Relaxed structures: ScCu2InO4

Biaxial strain was applied to ScCu2InO4 in the (100) plane. Positive strain is tensile. Indices refer to the conventional cell of the ordered crystal (C2/m). On the hexagonal axes of the simpler crystal in which Sc and In aren't told apart, (100) is of the type {0001}. The atoms and the rest of the lattice relaxed, so that the only stress is the imposed one.

ScCu2InO4 (C2/m), +1.2% biaxial strain in the (100) plane, relaxed in PBEsol (VASP):
{"group": "C2/m", "cell": {"a": 11.508, "b": 3.296, "c": 5.738, "beta": 99.7}, "sites": [["Cu", "4i", 0.2489, 0, 0.231], ["In", "2c", 0, 0, 0.5], ["O", "4i", 0.089, 0, 0.1874], ["O", "4i", 0.0905, 0.5, 0.7041], ["Sc", "2b", 0, 0.5, 0]]}

ScCu2InO4 (C2/m), +2.4% biaxial strain in the (100) plane, relaxed in PBEsol (VASP):
{"group": "C2/m", "cell": {"a": 11.425, "b": 3.335, "c": 5.806, "beta": 99.87}, "sites": [["Cu", "4i", 0.249, 0, 0.2312], ["In", "2c", 0, 0, 0.5], ["O", "4i", 0.088, 0, 0.1872], ["O", "4i", 0.0894, 0.5, 0.7037], ["Sc", "2b", 0, 0.5, 0]]}

ScCu2InO4 (C2/m), +3.6% biaxial strain in the (100) plane, relaxed in PBEsol (VASP):
{"group": "C2/m", "cell": {"a": 11.342, "b": 3.374, "c": 5.874, "beta": 100.03}, "sites": [["Cu", "4i", 0.2491, 0, 0.231], ["In", "2c", 0, 0, 0.5], ["O", "4i", 0.0871, 0, 0.187], ["O", "4i", 0.0882, 0.5, 0.7033], ["Sc", "2b", 0, 0.5, 0]]}

ScCu2InO4 (C2/m), +3.6% biaxial strain in the (100) plane, other dimensions held, relaxed in PBEsol (VASP):
{"group": "C2/m", "cell": {"a": 11.604, "b": 3.374, "c": 5.874, "beta": 99.89}, "sites": [["Cu", "4i", 0.249, 0, 0.2333], ["In", "2c", 0, 0, 0.5], ["O", "4i", 0.0884, 0, 0.1869], ["O", "4i", 0.0896, 0.5, 0.7042], ["Sc", "2b", 0, 0.5, 0]]}
